Crystal record: Ba2SbTaO6 (C2/m)

This crystal was modelled from Ba2BiTaO6 (C2/m) by replacing Bi by Sb.

Structure relaxed by HSE06 in the program VASP. Also run on that structure: MS2 (VASP). Relaxed separately: r2SCAN (VASP) and the machine-learned potential SevenNet-0.

Computing times, on virtual CPUs of a shared Intel Xeon server
Method | k-points | One run
HSE06 (VASP) | 3×3×3 | 6.2 min on 12 CPUs
r2SCAN (VASP) | 5×5×5 | 6.5 min on 1 CPU
MS2 (VASP) | 5×5×5 | 8.4 min on 1 CPU
B3LYP (VASP) | 3×3×3 | 4.6 min on 12 CPUs
SevenNet-0 | n/a | under 1 s on 1 CPU
One run is the wall time to compute the 10-atom cell from scratch, at fixed geometry with those k-points, plus any analysis of its bands, orbitals and charges, which differs between methods. Semilocal runs correct the energies, forces and stresses of HSE06 (VASP) for a coarse k-mesh, and a single run's time leaves them out.

A machine-learned potential finds that this structure, once disturbed, distorts and gains at least 29 meV per atom. Spin-orbit coupling is left out of the properties listed below, though the crystal holds Sb. The HSE06 k-mesh is coarse, which can put its gap about 0.05 eV off.

Band gap (eV): HSE06 gives 2.65, r2SCAN gives 1.95, MS2 gives 1.72
Formation energy (eV/atom): HSE06 gives −2.591, r2SCAN gives −2.777, SevenNet-0 gives −2.557
Volume per atom (Å³): HSE06 gives 15.23, r2SCAN gives 15.33, SevenNet-0 gives 15.78

In HSE06 the gap is nearly direct.

At 0 K, SevenNet-0 finds it unstable against strain.

The crystal is monoclinic, C2/m (No. 12), with a = 10.361 Å, b = 5.980 Å, c = 6.029 Å, β = 125.4°. Its sites are O 4i (0.2673, 0, 0.214), 8j (0.0282, 0.265, 0.297); Ba 4i (0.2494, 0, 0.747); Ta 2d (0, 1/2, 1/2); Sb 2a (0, 0, 0). Ta has 6 O at 1.99 Å; Sb has 6 O at 2.28 Å.